Relaxed structures: Ti5Ni5Ge6

One point defect at a time was put into Ti5Ni5Ge6: Ge-on-Ni antisite (site 2 of 4); Ti-on-Ni antisite (site 4 of 4). The perfect cell has 32 atoms. Its lattice was held, and the atoms relaxed.

Ti5Ni5Ge6 (Pm), relaxed in r2SCAN:
{"group": "Pm", "cell": {"a": 6.928, "b": 5.045, "c": 7.275, "beta": 118.11}, "sites": [["Ge", "1a", 0.0235, 0, 0.4259], ["Ge", "1a", 0.3779, 0, 0.977], ["Ge", "1a", 0.6112, 0, 0.6191], ["Ge", "1b", 0.0098, 0.5, 0.6065], ["Ge", "1b", 0.3736, 0.5, 0.4038], ["Ge", "1b", 0.6236, 0.5, 0.9812], ["Ni", "1a", 0.9928, 0, 0.7531], ["Ni", "1b", 0.7334, 0.5, 0.7122], ["Ni", "1b", 0.9909, 0.5, 0.2532], ["Ni", "2c", 0.3474, 0.2488, 0.6822], ["Ti", "1a", 0.2524, 0, 0.2489], ["Ti", "1a", 0.7994, 0, 0.0173], ["Ti", "1b", 0.2068, 0.5, 0.0057], ["Ti", "2c", 0.6549, 0.2502, 0.3157]]}

Ti5Ni5Ge6 (Pm), relaxed in PBEsol:
{"group": "Pm", "cell": {"a": 6.898, "b": 4.993, "c": 7.249, "beta": 118.16}, "sites": [["Ge", "1a", 0.023, 0, 0.4248], ["Ge", "1a", 0.3803, 0, 0.9783], ["Ge", "1a", 0.6109, 0, 0.6189], ["Ge", "1b", 0.0102, 0.5, 0.6052], ["Ge", "1b", 0.374, 0.5, 0.4041], ["Ge", "1b", 0.6198, 0.5, 0.9814], ["Ni", "1a", 0.9936, 0, 0.7525], ["Ni", "1b", 0.7372, 0.5, 0.7167], ["Ni", "1b", 0.9892, 0.5, 0.2501], ["Ni", "2c", 0.3471, 0.2489, 0.6821], ["Ti", "1a", 0.2517, 0, 0.2475], ["Ti", "1a", 0.8012, 0, 0.0173], ["Ti", "1b", 0.2046, 0.5, 0.0054], ["Ti", "2c", 0.6551, 0.2501, 0.3168]]}

A neutral Ge-on-Ni antisite (site 2 of 4) in Ti5Ni5Ge6 (Pm), 32-atom cell, relaxed in r2SCAN:
32
Lattice="3.4821 0 6.427 -6.9281 5.0447 -0.0198 -6.9281 -5.0447 -0.0198" pbc="T T T"
Ti -5.317 -2.522 0.066
Ti -8.417 0.022 0.094
Ti -1.489 -0.022 0.114
Ti -5.685 2.522 0.051
Ge -7.772 -2.522 0.847
Ti -6.062 -5.015 1.595
Ti -6.062 -0.03 1.595
Ni -7.858 2.522 1.786
Ti -10.314 -1.254 2.008
Ti -3.501 -1.268 2.045
Ti -10.429 1.268 2.025
Ti -3.386 1.254 2.028
Ge -5.655 2.522 2.599
Ge -5.716 -2.522 2.671
Ge -1.304 -0.188 2.785
Ge -8.232 0.188 2.765
Ge -2.003 2.522 3.87
Ge -2.053 -2.522 3.977
Ge -4.798 0.036 3.969
Ge -4.798 5.009 3.969
Ni -6.926 -1.198 4.247
Ni 0.002 1.198 4.267
Ni -6.802 1.288 4.435
Ni 0.126 -1.288 4.454
Ni -4.294 2.522 4.582
Ni -4.33 -2.522 4.71
Ni -9.552 -0.334 4.796
Ni -2.624 0.334 4.816
Ge -6.413 -2.522 6.128
Ge -7.684 -0.006 6.258
Ge -0.756 0.006 6.278
Ge -5.882 2.522 6.371

A neutral Ge-on-Ni antisite (site 2 of 4) in Ti5Ni5Ge6 (Pm), 32-atom cell, relaxed in PBEsol:
32
Lattice="3.4627 0 6.3988 -6.898 4.9931 -0.0151 -6.898 -4.9931 -0.0151" pbc="T T T"
Ti -5.315 -2.497 0.068
Ti -8.37 0.012 0.096
Ti -1.472 -0.012 0.112
Ti -5.658 2.497 0.051
Ge -7.744 -2.497 0.908
Ti -6.033 -4.971 1.579
Ti -6.033 -0.022 1.579
Ni -7.829 2.497 1.762
Ti -3.486 -1.255 2.04
Ti -10.278 -1.239 2.009
Ti -3.38 1.239 2.024
Ti -10.384 1.255 2.025
Ge -5.634 2.497 2.588
Ge -5.683 -2.497 2.665
Ge -8.197 0.172 2.745
Ge -1.299 -0.172 2.76
Ge -1.993 2.497 3.857
Ge -2.048 -2.497 3.961
Ge -4.787 0.029 3.95
Ge -4.787 4.964 3.95
Ni -6.895 -1.189 4.24
Ni 0.003 1.189 4.255
Ni 0.115 -1.275 4.427
Ni -6.783 1.275 4.412
Ni -4.269 2.497 4.573
Ni -4.307 -2.497 4.721
Ni -9.514 -0.267 4.782
Ni -2.616 0.267 4.798
Ge -6.387 -2.497 6.121
Ge -7.643 -0.002 6.242
Ge -0.745 0.002 6.257
Ge -5.882 2.497 6.339

A neutral Ti-on-Ni antisite (site 4 of 4) in Ti5Ni5Ge6 (Pm), 32-atom cell, relaxed in r2SCAN:
32
Lattice="3.4821 0 6.427 -6.9281 5.0447 -0.0198 -6.9281 -5.0447 -0.0198" pbc="T T T"
Ti -5.497 -2.515 0.02
Ti -8.396 0 0.038
Ti -5.497 2.515 0.02
Ti -1.405 0 0.093
Ti -12.944 0 1.548
Ti -6.057 0 1.503
Ni -7.867 -2.532 1.632
Ni -7.867 2.532 1.632
Ti -10.407 -1.26 1.993
Ti -10.407 1.26 1.993
Ti -3.468 -1.263 2.063
Ti -3.468 1.263 2.063
Ge -5.732 -2.51 2.576
Ge -5.732 2.51 2.576
Ge -8.245 0 2.683
Ge -1.274 0 2.681
Ge -2.04 -2.522 3.891
Ge -4.948 0 3.898
Ge -2.04 2.522 3.891
Ge 2.128 0 3.966
Ni -6.949 -1.261 4.357
Ni 0.087 -1.245 4.375
Ni 0.087 1.245 4.375
Ni -6.949 1.261 4.357
Ni -4.328 -2.523 4.564
Ni -4.328 2.523 4.564
Ni -9.55 0 4.801
Ti -2.642 0 4.869
Ge -7.671 0 6.245
Ge -5.976 -2.534 6.297
Ge -0.624 0 6.333
Ge -5.976 2.534 6.297

A neutral Ti-on-Ni antisite (site 4 of 4) in Ti5Ni5Ge6 (Pm), 32-atom cell, relaxed in PBEsol:
32
Lattice="3.4627 0 6.3988 -6.898 4.9931 -0.0151 -6.898 -4.9931 -0.0151" pbc="T T T"
Ti -5.494 -2.491 0.018
Ti -8.344 0 0.044
Ti -5.494 2.491 0.018
Ti -1.391 0 0.095
Ti -12.891 0 1.54
Ti -6.03 0 1.503
Ni -7.832 -2.503 1.601
Ni -7.832 2.503 1.601
Ti -10.366 -1.245 1.999
Ti -10.366 1.245 1.999
Ti -3.457 -1.249 2.064
Ti -3.457 1.249 2.064
Ge -5.709 -2.487 2.572
Ge -5.709 2.487 2.572
Ge -8.21 0 2.673
Ge -1.271 0 2.669
Ge -2.023 -2.497 3.866
Ge -4.923 0 3.887
Ge 2.114 0 3.95
Ge -2.023 2.497 3.866
Ni -6.916 -1.249 4.344
Ni -6.916 1.249 4.344
Ni 0.077 -1.233 4.361
Ni 0.077 1.233 4.361
Ni -4.298 -2.496 4.574
Ni -4.298 2.496 4.574
Ni -9.505 0 4.787
Ti -2.63 0 4.852
Ge -7.627 0 6.234
Ge -5.983 -2.504 6.275
Ge -0.622 0 6.316
Ge -5.983 2.504 6.275
